Crystal record: Ti5NbC3 (P31m)

Ti5NbC3 was derived from Nb2C (P-3m1) by replacing 83.3% of the Nb by Hf in an ordered pattern, then replacing Hf by Ti.

We optimised the atoms and lattice with plane-wave r2SCAN in our DFT code, keeping the symmetry. For comparison we relaxed it with the hybrid HSE06 (our DFT code), PBEsol (our DFT code) and the machine-learned potential PET-OMAD-S.

Computing times, on virtual CPUs of a shared AMD EPYC server
Method | k-points | One run
r2SCAN (our DFT code) | 6×7×7 | 56 s on 1 CPU
r2SCAN (VASP) | 6×7×7 | not given
PBEsol (our DFT code) | 6×7×7 | 42 s on 1 CPU
r2SCAN+D3(BJ)+SOC (our DFT code) | 6×7×7 | 2.4 min on 1 CPU
SCAN+rVV10 (VASP) | 6×7×7 | not given
HSE06 (our DFT code) | 6×7×7 | 1.9 min on 4 CPUs
PET-OMAD-S | n/a | under 1 s on 1 CPU
One run is the wall time to compute the 9-atom cell from scratch, at fixed geometry with those k-points, plus any analysis of its bands, orbitals and charges, which differs between methods.

The formation energy's elemental references include diamond-cubic C. HSE06 tends to make a metal's bands too wide and its moments too large, so a GGA is often nearer to measurement. The density of states is a broadened average over interpolated bands, and can be 20% or more from the value at the Fermi level itself.

The crystal is trigonal (P31m). Its primitive cell in extended XYZ format, in Å:
9
Lattice="0 0 4.9207 0 5.3071 0 -4.5961 2.6536 0" pbc="T T T"
C 0 5.306 0.012
C -1.531 2.654 0.012
C -3.065 5.308 0.012
Ti 0 1.783 1.178
Ti -1.52 4.416 1.178
Ti -3.076 7.069 1.178
Ti -3.064 3.538 3.765
Ti -1.532 0.885 3.765
Nb 0 3.538 3.663

Formation energy (eV/atom): r2SCAN gives −0.727, HSE06 gives −0.738, PBEsol gives −0.650, PET-OMAD-S gives −0.693
Volume per atom (Å³): r2SCAN gives 13.34, HSE06 gives 13.16, PBEsol gives 12.99, PET-OMAD-S gives 13.09
Bulk modulus (GPa): PET-OMAD-S gives 143
Density of states at E_F (states/eV per atom): r2SCAN gives 0.79, HSE06 gives 0.53, PBEsol gives 0.87
Highest phonon at Γ (cm⁻¹): PBEsol gives 663, PET-OMAD-S gives 667

It has no band gap in r2SCAN, and the states at the Fermi level are mainly Ti d. It has none in HSE06 either.

At 0 K, PBEsol finds almost no stiffness against one strain.